Trigonal Mg2BeCd3Te6 from first principles

The starting structure is that of CdTe (F-43m), with 1/3 of the Cd replaced by Mg and 1/6 of the Cd replaced by Be in one ordered arrangement.

r2SCAN: meta-GGA DFT (our DFT code), gave the structure
PBEsol: plane-wave DFT (VASP), relaxed for itself
PET-OMat-S: machine-learned potential, relaxed for itself
revTPSS: meta-GGA DFT (VASP), relaxed for itself

Computing times, on virtual CPUs of a shared AMD EPYC server
Method | k-points | One run
r2SCAN (our DFT code) | 7×7×1 | 70 s on 1 CPU
r2SCAN (VASP) | 7×7×1 | not given
PBEsol (VASP) | 7×7×1 | not given
revTPSS (VASP) | 7×7×1 | not given
HSE06 (our DFT code) | 3×3×1 | 83 s on 1 CPU
HISS (our DFT code) | 3×3×1 | 93 s on 1 CPU
HSE06 (VASP) | 3×3×1 | not given
PET-OMat-S | n/a | under 1 s on 1 CPU
One run is the wall time to compute the 12-atom cell from scratch, at fixed geometry with those k-points, plus any analysis of its bands, orbitals and charges, which differs between methods. Semilocal runs correct the energies, forces and stresses of HSE06 (our DFT code), HISS (our DFT code) and HSE06 (VASP) for a coarse k-mesh, and a single run's time leaves them out.

Formation energy (eV/atom): r2SCAN gives −0.662, PBEsol gives −0.469, PET-OMat-S gives −0.534, revTPSS gives −0.489
Bulk modulus (GPa): PBEsol gives 41, PET-OMat-S gives 37
Shear modulus (GPa): PBEsol gives 14, PET-OMat-S gives 13

At 0 K, PBEsol finds a vibration that is very soft or unstable.

Trigonal, P3m1 (No. 156), with a = 4.508 Å, c = 22.301 Å
Be 1c (2/3, 1/3, 0.3313)
Mg 1a (0, 0, 0.4884), 1b (1/3, 2/3, 0.1785)
Cd 1a (0, 0, 0.0057), 1c (2/3, 1/3, 0.8322), 1b (1/3, 2/3, 0.6584)
Te 1a (0, 0, 0.8794), 1c (2/3, 1/3, 0.7058), 1b (1/3, 2/3, 0.5319), 1a (0, 0, 0.3627), 1c (2/3, 1/3, 0.2220), 1b (1/3, 2/3, 0.0535)

Mg has 4 Te at 2.78 to 2.80 Å; Be has 4 Te at 2.44 to 2.70 Å; Cd has 4 Te at 2.81 to 2.82 Å.